Relaxed structures from a DFT study of Mg on C's site in SiC (F-43m)

They can include metastable forms and reference structures, such as a clean host or a free molecule. Learned potentials proposed many of the starting structures, and made any amorphous part.

A periodic cell (C35MgSi36, charge -2), relaxed in r2SCAN:
72
Lattice="0 -4.3567 8.7134 8.7134 0 4.3567 -4.3567 8.7134 0" pbc="T T T"
C -1.175 3.33 1.1
Si 2.163 4.333 2.208
Si -2.215 4.376 2.195
Si 0.012 6.477 2.198
Si 2.28 -0.12 2.288
Si -0.098 2.285 2.284
C 1.059 -1.141 3.318
C -1.126 1.086 3.321
C -1.105 5.428 3.293
C 3.251 5.425 3.275
C 1.085 7.593 3.275
C 3.322 1.073 3.356
C 1.075 3.336 3.358
Si -0.01 -0.003 4.36
Si 4.382 -0.012 4.383
Si 2.175 2.185 4.359
Si 6.529 2.177 4.366
Si -0.021 4.367 4.408
Si 4.344 4.357 4.363
Si -2.191 6.512 4.377
Si 2.164 6.508 4.369
C 3.263 -1.097 5.409
C 1.08 1.101 5.435
C 5.467 1.084 5.476
C -1.111 3.257 5.466
C 3.265 3.271 5.453
C -3.282 5.422 5.478
C 1.073 5.448 5.472
C 5.409 5.457 5.462
C 3.225 7.584 5.454
Si -0.034 -2.203 6.549
Si 4.374 -2.15 6.539
Si 2.2 0.028 6.506
Si -0.016 2.174 6.541
Si 4.362 2.197 6.54
Si 2.166 4.35 6.55
Si 4.328 6.537 6.545
Si 6.569 0.007 6.55
Si -2.217 4.317 6.562
C 1.032 -1.074 7.605
C 5.503 -1.092 7.63
C -1.099 1.078 7.625
C 3.264 1.14 7.617
C -3.296 3.171 7.58
C 1.07 3.256 7.632
C 5.438 3.27 7.644
C -1.102 5.39 7.626
C 3.255 5.427 7.643
Si 2.732 -1.608 8.142
Si 6.531 -2.188 8.723
Si -0.028 -0.006 8.732
Si 4.373 0.008 8.675
Si -2.194 2.161 8.72
Si 2.169 2.175 8.716
Si 6.515 2.171 8.736
Si -0.035 4.322 8.733
Si 4.342 4.34 8.731
Mg 1.467 -2.908 9.477
C 5.404 -3.287 9.792
C 7.612 -1.099 9.814
C 1.109 1.049 9.81
C 5.43 1.076 9.799
C -1.039 3.159 9.822
C 3.245 3.251 9.809
C 3.273 -1.098 9.855
Si 4.343 -2.208 10.916
Si 6.521 -0.008 10.896
Si 4.332 2.134 10.881
Si 2.136 4.335 10.878
C 7.532 -3.283 11.922
C 5.433 -1.093 11.987
Si 4.262 4.268 12.98

A periodic cell (C35MgSi36), relaxed in r2SCAN:
72
Lattice="0 -4.3567 8.7134 8.7134 0 4.3567 -4.3567 8.7134 0" pbc="T T T"
C -1.066 3.232 1.092
Si 0.055 2.023 2.133
Si -2.167 4.33 2.189
Si 2.16 4.357 2.195
Si -0.021 6.538 2.203
Si 2.23 -0.008 2.527
C 1.092 3.237 3.247
C -1.08 1.058 3.289
C -1.1 5.428 3.274
C 3.251 5.453 3.278
C 1.079 7.618 3.273
C 1.046 -1.146 3.362
C 3.357 1.126 3.402
Si 8.372 -0.015 4.302
Si -0.01 4.327 4.347
Si -0.02 -0.004 4.402
Si 4.405 0.002 4.405
Si -2.173 2.173 4.353
Si 2.182 2.211 4.384
Si 6.512 2.2 4.365
Si 4.335 4.368 4.369
Si -2.183 6.497 4.388
Si 2.133 6.494 4.361
C 3.264 -1.089 5.412
C -1.099 3.252 5.445
C 1.055 5.428 5.447
C 1.087 1.111 5.451
C 5.473 1.092 5.49
C 3.259 3.292 5.47
C -3.292 5.429 5.469
C 5.433 5.44 5.473
C 3.184 7.559 5.476
Si -0.042 -2.178 6.537
Si 4.346 -2.14 6.543
Si 2.2 0.023 6.518
Si -0.013 2.184 6.549
Si 4.359 2.202 6.547
Si -2.204 4.333 6.494
Si 6.539 -0.008 6.574
Si 2.161 4.365 6.551
Si 4.338 6.528 6.56
C 5.471 -1.089 7.642
C 1.015 -1.045 7.581
C 3.262 1.134 7.629
C 1.071 3.268 7.637
C 5.452 3.267 7.638
C -1.088 5.409 7.598
C 3.25 5.443 7.645
C -1.115 1.116 7.65
C -3.316 3.308 7.67
Si 2.629 -1.625 8.251
Si 6.528 -2.165 8.727
Si -0.022 0.006 8.729
Si 4.367 0.022 8.703
Si 2.169 2.187 8.719
Si 4.339 4.346 8.718
Si 0.019 4.354 8.72
Si -2.215 2.177 8.752
Mg 1.804 -3.714 9.09
C 5.401 -3.254 9.792
C 7.595 -1.078 9.831
C 1.073 1.097 9.81
C 5.44 1.116 9.816
C -1.139 3.316 9.85
C 3.245 3.271 9.809
C 3.296 -1.05 9.869
Si 4.354 -2.166 10.927
Si 6.512 0.018 10.916
Si 4.329 2.192 10.9
Si 2.117 4.352 10.854
C 7.487 -3.241 11.894
C 5.429 -1.064 12.004

A periodic cell (C35MgSi36, atomic moments summing to 1 μB), relaxed in r2SCAN:
72
Lattice="0 -4.3567 8.7134 8.7134 0 4.3567 -4.3567 8.7134 0" pbc="T T T"
C -1.126 3.28 1.079
Si -0.044 2.21 2.204
Si -2.205 4.35 2.183
Si 2.147 4.361 2.189
Si -0.013 6.526 2.216
Si 2.592 -0.507 2.721
C 1.001 -1.149 3.333
C -1.121 1.098 3.282
C 3.265 1.136 3.274
C 1.066 3.306 3.29
C -1.115 5.409 3.277
C 3.245 5.438 3.265
C 1.112 7.617 3.265
Si 2.149 2.213 4.348
Si 4.261 8.664 4.304
Si -0.034 0.015 4.363
Si 4.368 -0.021 4.36
Si 6.515 2.184 4.358
Si -0.027 4.356 4.378
Si 4.333 4.359 4.352
Si -2.191 6.49 4.397
Si 2.161 6.517 4.36
C 3.246 -1.087 5.446
C 1.069 1.12 5.421
C 3.249 3.276 5.44
C 3.228 7.606 5.448
C 5.435 1.091 5.453
C -1.118 3.269 5.455
C -3.293 5.426 5.477
C 5.42 5.449 5.452
C 1.064 5.454 5.455
Si -0.034 -2.177 6.535
Si 6.534 0.008 6.54
Si 2.171 0.051 6.5
Si -0.029 2.188 6.534
Si 4.344 2.199 6.529
Si -2.221 4.328 6.546
Si 2.159 4.359 6.536
Si 4.321 6.529 6.535
Si 4.352 -2.147 6.551
C 5.472 -1.085 7.626
C 1.002 -1.017 7.56
C -1.118 1.101 7.624
C 3.248 1.133 7.616
C -3.312 3.226 7.6
C 1.067 3.264 7.619
C 5.425 3.271 7.627
C -1.111 5.406 7.632
C 3.246 5.436 7.628
Si 2.582 -1.65 8.207
Si 6.533 -2.17 8.71
Si -0.038 0.015 8.718
Si 4.355 0.014 8.675
Si -2.223 2.172 8.704
Si 2.157 2.187 8.713
Si 6.511 2.188 8.717
Si 0.014 4.348 8.706
Si 4.335 4.348 8.716
Mg 1.88 -3.351 9.733
C 5.427 -3.267 9.795
C 3.267 -1.072 9.838
C 7.599 -1.084 9.808
C 1.067 1.089 9.804
C 5.425 1.091 9.791
C -1.115 3.273 9.772
C 3.243 3.265 9.798
Si 4.372 -2.161 10.895
Si 6.513 0.008 10.89
Si 4.324 2.157 10.872
Si 2.164 4.353 10.883
C 7.577 -3.259 11.963
C 5.433 -1.08 11.986

A periodic cell (C35MgSi36, charge +2), relaxed in r2SCAN:
72
Lattice="0 -4.3567 8.7134 8.7134 0 4.3567 -4.3567 8.7134 0" pbc="T T T"
C -1.143 3.283 1.061
Si -0.16 2.208 2.198
Si -2.223 4.355 2.181
Si 0.024 6.499 2.209
Si 2.588 -0.531 2.731
C 3.251 1.123 3.242
C 1.071 3.24 3.22
C 1.008 -1.153 3.333
C -1.139 1.082 3.283
C -1.113 5.411 3.269
C 3.243 5.433 3.26
C 1.111 7.615 3.268
Si 8.587 -0.013 4.346
Si 2.15 2.198 4.347
Si 6.491 2.19 4.347
Si -0.038 0.007 4.37
Si 4.377 -0.025 4.362
Si -0.033 4.33 4.355
Si 4.327 4.356 4.353
Si -2.2 6.463 4.415
Si 2.167 6.514 4.352
C 3.241 -1.094 5.444
C 1.056 1.123 5.414
C 5.422 1.091 5.444
C 3.242 3.266 5.431
C 1.081 5.431 5.428
C -1.121 3.267 5.455
C -3.3 5.418 5.478
C 5.413 5.447 5.451
C 3.234 7.618 5.466
Si -0.036 -2.172 6.523
Si 6.508 0 6.539
Si 2.158 0.074 6.477
Si -0.034 2.19 6.539
Si 4.337 2.195 6.523
Si -2.213 4.338 6.549
Si 2.163 4.346 6.535
Si 0.024 6.543 6.522
Si 4.322 6.516 6.542
C 5.457 -1.092 7.624
C 1.007 -1.021 7.555
C -1.124 1.108 7.63
C 3.248 1.12 7.614
C 1.069 3.26 7.62
C 5.419 3.267 7.624
C -1.096 5.405 7.634
C 3.243 5.432 7.625
C -3.303 3.292 7.671
Si 2.594 -1.656 8.135
Si 6.535 -2.175 8.707
Si -0.038 0.022 8.708
Si 4.373 0.036 8.68
Si -2.219 2.176 8.73
Si 2.162 2.189 8.713
Si 6.497 2.195 8.725
Si 0.031 4.344 8.717
Si 4.329 4.345 8.714
C 5.446 -3.268 9.8
C 3.25 -1.107 9.792
C 7.592 -1.081 9.807
C 1.072 1.082 9.792
C 5.417 1.104 9.82
C -1.103 3.273 9.806
C 3.248 3.265 9.806
Mg 2.039 -3.174 9.882
Si 4.401 -2.164 10.883
Si 2.152 0.002 10.875
Si 6.513 0.013 10.897
Si 4.32 2.181 10.898
Si 2.172 4.35 10.886
C 7.588 -3.243 11.981
C 5.421 -1.076 11.979

A periodic cell (C35MgSi36, charge +4), relaxed in r2SCAN:
72
Lattice="0 -4.3567 8.7134 8.7134 0 4.3567 -4.3567 8.7134 0" pbc="T T T"
C -1.152 3.3 1.05
Mg 1.808 1.823 1.81
Si -2.25 4.399 2.18
Si 0.043 6.482 2.177
Si 2.383 -0.395 2.385
Si -0.406 2.408 2.408
C 3.24 1.056 3.235
C 1.066 3.245 3.236
C 1.047 -1.159 3.303
C -1.156 1.053 3.3
C -1.1 5.435 3.26
C 3.264 5.43 3.258
C 1.094 7.607 3.257
Si 6.503 2.162 4.338
Si 4.343 4.336 4.341
Si 2.186 6.522 4.34
Si -0.019 -0.015 4.372
Si 4.385 -0.035 4.367
Si 2.163 2.167 4.413
Si -0.032 4.37 4.381
Si -2.187 6.475 4.407
C 3.264 -1.103 5.436
C 1.061 1.089 5.428
C 5.432 1.083 5.434
C -1.106 3.249 5.439
C 3.26 3.252 5.431
C 1.116 5.427 5.413
C 5.411 5.445 5.425
C -3.287 5.415 5.455
C 3.27 7.631 5.457
Si -0.026 -2.195 6.503
Si 2.181 0.042 6.481
Si 6.505 -0.015 6.519
Si -0.021 2.169 6.537
Si 4.351 2.174 6.524
Si -2.198 4.328 6.518
Si 2.176 4.336 6.529
Si 0.054 6.527 6.479
Si 4.323 6.501 6.526
C 1.052 -1.062 7.56
C 5.439 -1.108 7.609
C -1.105 1.068 7.608
C 3.259 1.083 7.606
C -3.26 3.265 7.636
C 1.081 3.25 7.608
C 5.43 3.261 7.619
C -1.051 5.4 7.563
C 3.252 5.424 7.611
Si 2.408 -1.959 8.308
Si 6.538 -2.195 8.694
Si -0.013 0.013 8.695
Si 4.375 0.019 8.673
Si -2.195 2.137 8.691
Si 2.179 2.179 8.693
Si 0.029 4.335 8.703
Si 4.332 4.344 8.709
Si 6.465 2.181 8.76
C 5.46 -3.292 9.786
C 3.246 -1.123 9.772
C 7.606 -1.104 9.787
C 1.092 1.072 9.773
C 5.414 1.071 9.825
C -1.056 3.196 9.762
C 3.261 3.251 9.799
Si 4.428 -2.206 10.865
Si 6.527 -0.021 10.883
Si 2.175 0.062 10.868
Si 4.337 2.17 10.886
Si 2.187 4.335 10.882
C 7.629 -3.26 11.991
C 5.429 -1.107 11.966
Si 4.316 4.31 13.03

A periodic cell (C35MgSi36, charge -1, atomic moments summing to 0.5 μB), relaxed in r2SCAN:
72
Lattice="0 -4.3567 8.7134 8.7134 0 4.3567 -4.3567 8.7134 0" pbc="T T T"
C -1.159 3.313 1.095
Si 2.164 4.337 2.195
Si -2.215 4.377 2.195
Si 0.012 6.486 2.2
Si 2.286 -0.106 2.323
Si -0.135 2.243 2.258
C 1.065 -1.14 3.324
C -1.121 1.081 3.32
C 1.073 3.28 3.304
C -1.1 5.421 3.289
C 3.25 5.427 3.273
C 1.092 7.594 3.276
C 3.334 1.075 3.366
Si 4.209 8.661 4.291
Si -0.005 -0.008 4.369
Si 4.394 -0.014 4.387
Si 2.18 2.176 4.359
Si 6.518 2.178 4.359
Si -0.018 4.347 4.389
Si 4.34 4.354 4.362
Si -2.189 6.506 4.379
Si 2.162 6.503 4.366
C 3.268 -1.1 5.408
C 1.084 1.1 5.44
C 5.471 1.084 5.48
C -1.109 3.255 5.464
C 3.259 3.269 5.451
C -3.282 5.421 5.474
C 1.077 5.434 5.457
C 5.409 5.453 5.461
C 3.225 7.586 5.458
Si -0.033 -2.198 6.539
Si 4.375 -2.16 6.532
Si 2.2 0.028 6.505
Si -0.017 2.173 6.545
Si 4.362 2.197 6.537
Si 2.167 4.345 6.55
Si 6.56 -0.001 6.553
Si -2.215 4.325 6.555
Si 4.334 6.538 6.552
C 1.029 -1.077 7.607
C 5.5 -1.096 7.631
C -1.109 1.085 7.631
C 3.265 1.14 7.619
C -3.305 3.223 7.62
C 1.069 3.256 7.632
C 5.442 3.267 7.643
C -1.102 5.392 7.625
C 3.256 5.428 7.638
Si 2.74 -1.592 8.126
Si 6.534 -2.188 8.723
Si -0.025 0.004 8.728
Si 4.37 0.007 8.684
Si -2.198 2.173 8.734
Si 2.168 2.179 8.717
Si 6.512 2.174 8.743
Si -0.028 4.325 8.734
Si 4.339 4.341 8.729
Mg 1.522 -2.938 9.467
C 5.409 -3.283 9.792
C 7.611 -1.093 9.815
C 1.104 1.057 9.809
C 5.423 1.081 9.808
C -1.05 3.179 9.829
C 3.248 3.253 9.812
C 3.263 -1.109 9.852
Si 4.349 -2.207 10.916
Si 6.519 -0.007 10.9
Si 4.332 2.151 10.891
Si 2.135 4.338 10.871
C 7.532 -3.275 11.922
C 5.429 -1.089 11.988

A periodic cell (C35MgSi36, charge +1, atomic moments summing to 0.5 μB), relaxed in r2SCAN:
72
Lattice="0 -4.3567 8.7134 8.7134 0 4.3567 -4.3567 8.7134 0" pbc="T T T"
C -1.092 3.251 1.082
Si -0.015 2.114 2.164
Si -2.181 4.34 2.191
Si 2.164 4.354 2.186
Si 0.001 6.521 2.204
Si 2.343 -0.166 2.553
C 1.093 3.241 3.247
C -1.093 1.073 3.289
C -1.099 5.429 3.273
C 3.252 5.449 3.275
C 1.086 7.62 3.272
C 1.036 -1.146 3.351
C 3.332 1.129 3.359
Si 4.033 8.623 4.256
Si -0.023 0.004 4.396
Si 4.4 0.001 4.395
Si -2.179 2.185 4.36
Si 2.176 2.206 4.376
Si 6.502 2.201 4.362
Si -0.012 4.331 4.351
Si 4.336 4.362 4.363
Si -2.183 6.492 4.393
Si 2.134 6.493 4.358
C 3.262 -1.087 5.411
C 1.085 1.111 5.444
C -1.099 3.258 5.45
C 1.064 5.432 5.447
C 5.463 1.095 5.479
C 3.259 3.284 5.457
C -3.29 5.429 5.469
C 5.431 5.442 5.465
C 3.195 7.574 5.477
Si -0.03 -2.173 6.534
Si 4.355 -2.138 6.541
Si 2.197 0.033 6.51
Si -0.012 2.185 6.547
Si 4.356 2.203 6.542
Si -2.196 4.34 6.5
Si 2.168 4.36 6.545
Si 6.53 0.001 6.569
Si 4.336 6.52 6.554
C 5.475 -1.087 7.639
C 1.019 -1.045 7.581
C -1.111 1.112 7.644
C 3.265 1.133 7.625
C 1.078 3.265 7.63
C 5.447 3.268 7.636
C -1.083 5.411 7.607
C 3.253 5.439 7.638
C -3.305 3.309 7.675
Si 2.636 -1.619 8.233
Si 6.537 -2.166 8.72
Si -0.02 0.009 8.723
Si 4.374 0.029 8.698
Si -2.208 2.164 8.744
Si 2.173 2.188 8.715
Si 4.341 4.345 8.716
Si 0.039 4.353 8.712
Mg 1.821 -3.675 9.149
C 5.419 -3.255 9.795
C 7.6 -1.08 9.824
C 1.08 1.091 9.804
C 5.442 1.116 9.818
C -1.115 3.297 9.833
C 3.251 3.271 9.81
C 3.296 -1.055 9.854
Si 4.362 -2.162 10.91
Si 6.517 0.015 10.91
Si 4.328 2.18 10.891
Si 2.129 4.351 10.858
C 7.523 -3.241 11.927
C 5.431 -1.069 11.994

A periodic cell (C35MgSi36, charge +1, atomic moments summing to 1.2 μB), relaxed in r2SCAN:
72
Lattice="0 -4.3567 8.7134 8.7134 0 4.3567 -4.3567 8.7134 0" pbc="T T T"
C -1.073 3.259 1.076
Si 0.067 2.113 2.113
Si -2.167 4.34 2.188
Si 2.174 4.379 2.193
Si -0.004 6.53 2.205
Si 2.381 -0.195 2.579
C 1.106 3.262 3.249
C -1.072 1.088 3.266
C -1.094 5.434 3.276
C 3.257 5.456 3.28
C 1.084 7.628 3.274
C 1.044 -1.153 3.362
C 3.336 1.143 3.359
Si 3.97 8.527 4.163
Si -2.167 2.191 4.349
Si -0.004 4.338 4.346
Si -0.019 0.017 4.378
Si 4.4 0.008 4.402
Si 2.179 2.219 4.37
Si 6.518 2.21 4.362
Si 4.341 4.365 4.366
Si -2.173 6.5 4.399
Si 2.138 6.499 4.362
C 1.083 1.128 5.432
C -1.095 3.274 5.447
C 1.063 5.43 5.449
C 3.267 -1.081 5.454
C 5.47 1.103 5.475
C 3.264 3.287 5.464
C -3.286 5.439 5.469
C 5.439 5.441 5.465
C 3.184 7.562 5.493
Si -0.02 -2.157 6.53
Si 4.361 -2.158 6.538
Si 2.182 0.059 6.498
Si -0.01 2.197 6.539
Si 4.362 2.201 6.543
Si -2.194 4.357 6.496
Si 2.173 4.367 6.545
Si 6.534 0.012 6.567
Si 4.344 6.524 6.557
C 5.442 -1.078 7.637
C 1.045 -0.99 7.552
C -1.102 1.113 7.629
C 3.267 1.114 7.622
C -3.288 3.274 7.642
C 1.076 3.277 7.629
C 5.45 3.276 7.632
C 3.254 5.449 7.639
C -1.113 5.464 7.631
Si 2.343 -1.8 8.538
Si 6.531 -2.159 8.718
Si -0.019 0.025 8.718
Si 4.39 0.055 8.71
Si -2.199 2.134 8.728
Si 2.17 2.187 8.713
Si 0.032 4.373 8.712
Si 4.346 4.357 8.714
Mg 1.757 -3.954 9.139
C 5.417 -3.247 9.792
C 7.606 -1.07 9.812
C 3.329 -0.991 9.84
C 1.082 1.1 9.807
C 5.456 1.126 9.808
C -1.102 3.28 9.817
C 3.251 3.276 9.797
Si 4.363 -2.148 10.905
Si 6.523 0.019 10.9
Si 4.329 2.183 10.886
Si 2.133 4.359 10.857
C 7.529 -3.219 11.916
C 5.436 -1.062 11.991

A periodic cell (C35MgSi36, charge +3, atomic moments summing to 0.4 μB), relaxed in r2SCAN:
72
Lattice="0 -4.3567 8.7134 8.7134 0 4.3567 -4.3567 8.7134 0" pbc="T T T"
C -1.172 3.309 1.056
Mg 1.803 1.829 1.766
Si -2.247 4.385 2.177
Si 0.043 6.479 2.18
Si 2.374 -0.386 2.375
Si -0.383 2.329 2.363
C 3.232 1.055 3.223
C 1.065 3.244 3.236
C 1.049 -1.156 3.3
C -1.198 1.046 3.333
C -1.1 5.428 3.257
C 3.264 5.441 3.262
C 1.096 7.612 3.256
Si 6.503 2.169 4.344
Si 4.338 4.341 4.344
Si 2.189 6.532 4.345
Si 4.33 8.694 4.346
Si -0.032 -0.014 4.37
Si 4.38 -0.037 4.367
Si 2.155 2.17 4.401
Si -0.023 4.358 4.368
Si -2.182 6.472 4.4
C 3.262 -1.104 5.43
C 1.061 1.088 5.42
C 5.427 1.082 5.434
C -1.102 3.247 5.434
C 3.257 3.249 5.427
C 1.122 5.429 5.404
C 5.409 5.449 5.428
C -3.283 5.417 5.456
C 3.269 7.637 5.462
Si -0.019 -2.19 6.511
Si 2.176 0.033 6.485
Si 6.499 -0.02 6.53
Si -0.019 2.17 6.534
Si 4.344 2.173 6.528
Si -2.182 4.329 6.519
Si 2.175 4.339 6.525
Si 0.053 6.521 6.477
Si 4.321 6.502 6.526
C -1.014 5.393 7.532
C 1.055 -1.056 7.553
C 5.433 -1.109 7.615
C -1.102 1.069 7.61
C 3.256 1.081 7.609
C 1.087 3.246 7.608
C -3.257 3.278 7.644
C 5.422 3.26 7.62
C 3.251 5.425 7.616
Si 2.427 -1.974 8.303
Si 6.535 -2.192 8.694
Si -0.016 0.001 8.699
Si 4.369 0.016 8.683
Si -2.195 2.14 8.695
Si 2.182 2.178 8.698
Si 0.03 4.336 8.694
Si 4.335 4.343 8.709
Si 6.465 2.177 8.757
C 5.456 -3.289 9.79
C 3.262 -1.109 9.782
C 7.603 -1.106 9.794
C 1.094 1.066 9.778
C 5.404 1.081 9.833
C -1.052 3.197 9.768
C 3.26 3.258 9.804
Si 4.422 -2.197 10.865
Si 6.52 -0.013 10.883
Si 2.178 0.054 10.878
Si 4.34 2.183 10.897
Si 2.191 4.343 10.889
C 7.632 -3.252 11.997
C 5.426 -1.104 11.969

A periodic cell (C35MgSi36, charge +3, atomic moments summing to 0.4 μB), relaxed in r2SCAN:
72
Lattice="0 -4.3567 8.7134 8.7134 0 4.3567 -4.3567 8.7134 0" pbc="T T T"
C -1.116 3.283 1.054
Si -0.068 2.184 2.151
Si -2.21 4.362 2.17
Si 0.002 6.517 2.195
Si 2.462 -0.305 2.63
C 1.073 3.26 3.216
C 1.017 -1.117 3.315
C -1.115 1.098 3.257
C 3.282 1.152 3.295
C -1.12 5.445 3.258
C 3.233 5.465 3.256
C 1.072 7.639 3.255
Si 4.006 8.61 4.229
Si 6.479 2.226 4.343
Si -0.032 4.347 4.332
Si 4.317 4.375 4.344
Si 2.117 6.506 4.34
Si -0.043 0.035 4.37
Si 4.388 0.018 4.382
Si 2.146 2.225 4.352
Si -2.199 6.497 4.39
C 3.242 -1.066 5.424
C 1.054 1.139 5.418
C 5.432 1.122 5.448
C -1.121 3.289 5.437
C 3.238 3.294 5.432
C 1.053 5.443 5.427
C 5.41 5.456 5.444
C -3.313 5.453 5.45
C 3.177 7.6 5.466
Si -0.045 -2.148 6.506
Si 4.365 -2.132 6.503
Si 6.496 0.031 6.543
Si 2.161 0.084 6.474
Si -0.035 2.21 6.527
Si 4.333 2.219 6.521
Si -2.219 4.371 6.482
Si 2.157 4.373 6.522
Si 4.318 6.528 6.53
C 5.431 -1.061 7.622
C 1.013 -1.008 7.557
C -1.129 1.129 7.618
C 3.245 1.131 7.608
C 1.064 3.284 7.609
C 5.419 3.29 7.615
C -1.109 5.458 7.611
C 3.233 5.462 7.616
C -3.317 3.338 7.673
Si 2.516 -1.666 8.303
Si 6.522 -2.145 8.7
Si -0.043 0.041 8.703
Si 4.376 0.077 8.691
Si -2.227 2.153 8.721
Si 2.154 2.203 8.699
Si 6.511 2.215 8.7
Si 0.051 4.378 8.697
Si 4.319 4.37 8.695
Mg 1.858 -3.81 9.176
C 5.418 -3.233 9.78
C 7.587 -1.056 9.797
C 3.281 -1.023 9.813
C 1.06 1.111 9.782
C 5.431 1.144 9.81
C -1.126 3.306 9.807
C 3.235 3.292 9.792
Si 2.121 4.372 10.844
Si 4.357 -2.142 10.876
Si 2.144 0.027 10.876
Si 6.503 0.031 10.889
Si 4.303 2.193 10.87
C 7.533 -3.214 11.934
C 5.408 -1.053 11.969

A periodic cell (C35MgSi36, charge +3, atomic moments summing to 0.4 μB), relaxed in r2SCAN:
72
Lattice="0 -4.3567 8.7134 8.7134 0 4.3567 -4.3567 8.7134 0" pbc="T T T"
C -1.134 3.284 1.064
Si -0.161 2.219 2.211
Si -2.225 4.359 2.179
Si 0.033 6.486 2.202
Si 2.545 -0.513 2.693
C 3.245 1.1 3.245
C 1.072 3.241 3.222
C 1.015 -1.164 3.343
C -1.135 1.079 3.281
C -1.115 5.423 3.271
C 3.244 5.432 3.258
C 1.099 7.614 3.267
Si 6.498 2.191 4.347
Si 4.232 8.688 4.335
Si -0.038 0.008 4.375
Si 4.396 -0.016 4.379
Si 2.146 2.195 4.351
Si -0.03 4.335 4.357
Si 4.327 4.351 4.353
Si -2.205 6.451 4.431
Si 2.168 6.511 4.352
C 3.246 -1.091 5.443
C 1.048 1.128 5.414
C 5.432 1.097 5.446
C 3.243 3.259 5.432
C 1.088 5.425 5.427
C 5.411 5.442 5.447
C -1.122 3.273 5.456
C -3.306 5.415 5.482
C 3.239 7.615 5.466
Si -0.037 -2.175 6.521
Si 6.512 0.001 6.535
Si 2.154 0.09 6.463
Si -0.037 2.193 6.541
Si 4.344 2.194 6.524
Si -2.218 4.342 6.549
Si 2.166 4.343 6.534
Si 0.044 6.54 6.502
Si 4.323 6.507 6.538
C 1.018 -1.013 7.547
C 5.447 -1.09 7.622
C -1.124 1.107 7.632
C 3.249 1.11 7.613
C 1.065 3.265 7.623
C 5.421 3.268 7.626
C -1.102 5.428 7.634
C 3.243 5.431 7.624
C -3.295 3.289 7.67
Si 2.569 -1.663 8.16
Si 6.536 -2.177 8.707
Si -0.036 0.025 8.708
Si 4.386 0.049 8.688
Si -2.221 2.167 8.73
Si 2.16 2.187 8.711
Si 6.499 2.196 8.728
Si 4.326 4.344 8.716
Si 0.032 4.354 8.721
C 5.448 -3.267 9.798
C 3.248 -1.105 9.79
C 7.593 -1.082 9.806
C 1.076 1.08 9.788
C 5.423 1.105 9.824
C -1.108 3.273 9.811
C 3.246 3.261 9.806
Mg 2.02 -3.161 9.879
Si 4.403 -2.175 10.881
Si 2.151 0.005 10.876
Si 6.515 0.01 10.899
Si 4.321 2.179 10.896
Si 2.171 4.351 10.884
C 7.591 -3.245 11.981
C 5.419 -1.082 11.976

A periodic cell (C35MgSi36, charge +1, atomic moments summing to 0.5 μB), relaxed in r2SCAN:
72
Lattice="0 -4.3567 8.7134 8.7134 0 4.3567 -4.3567 8.7134 0" pbc="T T T"
C -1.202 3.331 1.026
Mg 1.797 1.551 1.774
Si -2.25 4.392 2.16
Si 0.018 6.512 2.178
Si -0.364 2.281 2.26
Si 2.613 -0.542 2.612
C 1.061 3.223 3.201
C -1.11 5.413 3.243
C 3.244 5.438 3.238
C 1.119 7.623 3.243
C 1.014 -1.12 3.293
C -1.218 1.072 3.322
C 3.277 1.116 3.259
Si -0.048 0.012 4.345
Si 4.358 -0.041 4.34
Si 6.482 2.191 4.318
Si -0.03 4.335 4.327
Si 4.329 4.365 4.33
Si 2.191 6.545 4.326
Si 2.159 2.191 4.377
Si -2.18 6.509 4.372
C 1.058 1.108 5.406
C 5.42 1.092 5.423
C -1.118 3.257 5.421
C 3.251 3.273 5.419
C -3.289 5.435 5.438
C 1.108 5.44 5.382
C 5.4 5.475 5.421
C 3.26 7.667 5.435
C 3.253 -1.091 5.452
Si -0.039 -2.164 6.487
Si 2.161 0.039 6.483
Si 6.491 -0.003 6.521
Si -0.031 2.187 6.517
Si 4.335 2.184 6.513
Si -2.196 4.341 6.507
Si 2.166 4.359 6.51
Si 0.028 6.531 6.475
Si 4.318 6.553 6.512
C 1.025 -1.028 7.522
C -1.026 5.41 7.508
C 5.42 -1.096 7.597
C -1.123 1.097 7.595
C 3.243 1.095 7.597
C -3.293 3.306 7.635
C 1.079 3.263 7.59
C 5.402 3.279 7.603
C 3.24 5.454 7.596
Si 2.291 -2.06 8.341
Si -0.015 -4.26 8.72
Si 6.518 -2.169 8.678
Si -0.038 0.018 8.682
Si 4.332 0.003 8.671
Si -2.21 2.189 8.686
Si 2.163 2.185 8.687
Si 6.455 2.193 8.731
Si 0.007 4.352 8.672
Si 4.324 4.367 8.69
C -1.057 3.23 9.729
C 5.44 -3.27 9.774
C 3.228 -1.131 9.755
C 7.582 -1.08 9.774
C 1.078 1.074 9.77
C 5.381 1.097 9.815
C 3.246 3.274 9.779
Si 2.155 0.014 10.849
Si 4.396 -2.172 10.853
Si 6.502 0.012 10.868
Si 4.319 2.2 10.889
Si 2.181 4.361 10.871
C 7.604 -3.224 11.961
C 5.41 -1.077 11.95
